Relaxed structures: VWIr2

One point defect at a time was put into VWIr2: Ir-on-V antisite; Ir vacancy; H interstitial. The perfect cell has 32 atoms. Its lattice was held, and the atoms relaxed.

VWIr2 (P4/mmm), relaxed in r2SCAN+SOC:
{"group": "P4/mmm", "cell": {"a": 3.871, "c": 3.812}, "sites": [["Ir", "2e", 0, 0.5, 0.5], ["V", "1a", 0, 0, 0], ["W", "1c", 0.5, 0.5, 0]]}

A neutral Ir-on-V antisite in VWIr2 (P4/mmm), 32-atom cell, relaxed in r2SCAN:
{"group": "I4/mmm", "cell": {"a": 7.749, "c": 15.225}, "sites": [["Ir", "2a", 0, 0, 0], ["Ir", "16n", 0, 0.2492, 0.1256], ["Ir", "16n", 0, 0.25, 0.3755], ["V", "2b", 0, 0, 0.5], ["V", "4c", 0, 0.5, 0], ["V", "4d", 0, 0.5, 0.25], ["V", "4e", 0, 0, 0.2527], ["W", "8f", 0.25, 0.25, 0.25], ["W", "8h", 0.2497, 0.2497, 0.5]]}

A neutral Ir-on-V antisite in VWIr2 (P4/mmm), 32-atom cell, relaxed in PBEsol:
{"group": "I4/mmm", "cell": {"a": 7.709, "c": 15.19}, "sites": [["Ir", "2a", 0, 0, 0], ["Ir", "16n", 0, 0.2495, 0.1256], ["Ir", "16n", 0, 0.2499, 0.3755], ["V", "2b", 0, 0, 0.5], ["V", "4c", 0, 0.5, 0], ["V", "4d", 0, 0.5, 0.25], ["V", "4e", 0, 0, 0.2525], ["W", "8f", 0.25, 0.25, 0.25], ["W", "8h", 0.2496, 0.2496, 0.5]]}

A neutral Ir-on-V antisite in VWIr2 (P4/mmm), 32-atom cell, relaxed in r2SCAN+SOC:
{"group": "I4/mmm", "cell": {"a": 7.741, "c": 15.248}, "sites": [["Ir", "2a", 0, 0, 0], ["Ir", "16n", 0, 0.2492, 0.1255], ["Ir", "16n", 0, 0.2501, 0.3755], ["V", "2b", 0, 0, 0.5], ["V", "4c", 0, 0.5, 0], ["V", "4d", 0, 0.5, 0.25], ["V", "4e", 0, 0, 0.2527], ["W", "8f", 0.25, 0.25, 0.25], ["W", "8h", 0.2496, 0.2496, 0.5]]}

A neutral Ir vacancy in VWIr2 (P4/mmm), 32-atom cell, relaxed in r2SCAN:
{"group": "Immm", "cell": {"a": 7.749, "b": 7.749, "c": 15.225}, "sites": [["Ir", "2a", 0, 0, 0], ["Ir", "2c", 0, 0, 0.5], ["Ir", "2d", 0, 0.5, 0], ["Ir", "4i", 0, 0, 0.2544], ["Ir", "4j", 0, 0.5, 0.2595], ["Ir", "8k", 0.25, 0.25, 0.25], ["Ir", "8n", 0.2474, 0.2527, 0.5], ["V", "8m", 0.2417, 0, 0.1249], ["V", "8m", 0.2452, 0.5, 0.1263], ["W", "8l", 0, 0.2493, 0.3783], ["W", "8l", 0, 0.2528, 0.1266]]}

A neutral Ir vacancy in VWIr2 (P4/mmm), 32-atom cell, relaxed in PBEsol:
{"group": "Immm", "cell": {"a": 7.709, "b": 7.709, "c": 15.19}, "sites": [["Ir", "2b", 0, 0.5, 0.5], ["Ir", "2c", 0, 0, 0.5], ["Ir", "2d", 0, 0.5, 0], ["Ir", "4i", 0, 0, 0.2433], ["Ir", "4j", 0, 0.5, 0.2461], ["Ir", "8k", 0.25, 0.25, 0.25], ["Ir", "8n", 0.2475, 0.2472, 0], ["V", "8m", 0.2429, 0.5, 0.3749], ["V", "8m", 0.2468, 0, 0.374], ["W", "8l", 0, 0.2478, 0.3736], ["W", "8l", 0, 0.2491, 0.1216]]}

A neutral Ir vacancy in VWIr2 (P4/mmm), 32-atom cell, relaxed in r2SCAN+SOC:
{"group": "Immm", "cell": {"a": 7.741, "b": 7.741, "c": 15.248}, "sites": [["Ir", "2b", 0, 0.5, 0.5], ["Ir", "2c", 0, 0, 0.5], ["Ir", "2d", 0, 0.5, 0], ["Ir", "4i", 0, 0, 0.2406], ["Ir", "4j", 0, 0.5, 0.2457], ["Ir", "8k", 0.25, 0.25, 0.25], ["Ir", "8n", 0.2475, 0.2474, 0], ["V", "8m", 0.242, 0.5, 0.3753], ["V", "8m", 0.2454, 0, 0.3737], ["W", "8l", 0, 0.2472, 0.3734], ["W", "8l", 0, 0.2508, 0.1216]]}

A neutral H interstitial in VWIr2 (P4/mmm), 32-atom cell, relaxed in r2SCAN:
{"group": "Immm", "cell": {"a": 7.749, "b": 7.749, "c": 15.225}, "sites": [["H", "2b", 0, 0.5, 0.5], ["Ir", "4i", 0, 0, 0.1259], ["Ir", "4i", 0, 0, 0.3753], ["Ir", "4j", 0, 0.5, 0.1251], ["Ir", "4j", 0, 0.5, 0.3728], ["Ir", "16o", 0.2498, 0.25, 0.375], ["V", "4g", 0, 0.2519, 0], ["V", "4h", 0, 0.2459, 0.5], ["V", "8l", 0, 0.2497, 0.2499], ["W", "4e", 0.2409, 0, 0], ["W", "4f", 0.2488, 0.5, 0], ["W", "8m", 0.2496, 0.5, 0.2496]]}

A neutral H interstitial in VWIr2 (P4/mmm), 32-atom cell, relaxed in PBEsol:
{"group": "Immm", "cell": {"a": 7.709, "b": 7.709, "c": 15.19}, "sites": [["H", "2b", 0, 0.5, 0.5], ["Ir", "4i", 0, 0, 0.126], ["Ir", "4i", 0, 0, 0.3753], ["Ir", "4j", 0, 0.5, 0.1252], ["Ir", "4j", 0, 0.5, 0.3729], ["Ir", "16o", 0.2498, 0.25, 0.3749], ["V", "4g", 0, 0.252, 0], ["V", "4h", 0, 0.2459, 0.5], ["V", "8l", 0, 0.2498, 0.2498], ["W", "4e", 0.2408, 0, 0], ["W", "4f", 0.2486, 0.5, 0], ["W", "8m", 0.2497, 0.5, 0.2496]]}

A neutral H interstitial in VWIr2 (P4/mmm), 32-atom cell, relaxed in r2SCAN+SOC:
{"group": "Immm", "cell": {"a": 7.741, "b": 7.741, "c": 15.248}, "sites": [["H", "2b", 0, 0.5, 0.5], ["Ir", "4i", 0, 0, 0.1259], ["Ir", "4i", 0, 0, 0.3753], ["Ir", "4j", 0, 0.5, 0.1251], ["Ir", "4j", 0, 0.5, 0.3727], ["Ir", "16o", 0.2499, 0.25, 0.375], ["V", "4g", 0, 0.2519, 0], ["V", "4h", 0, 0.2461, 0.5], ["V", "8l", 0, 0.2497, 0.2498], ["W", "4e", 0.2411, 0, 0], ["W", "4f", 0.249, 0.5, 0], ["W", "8m", 0.2496, 0.5, 0.2496]]}
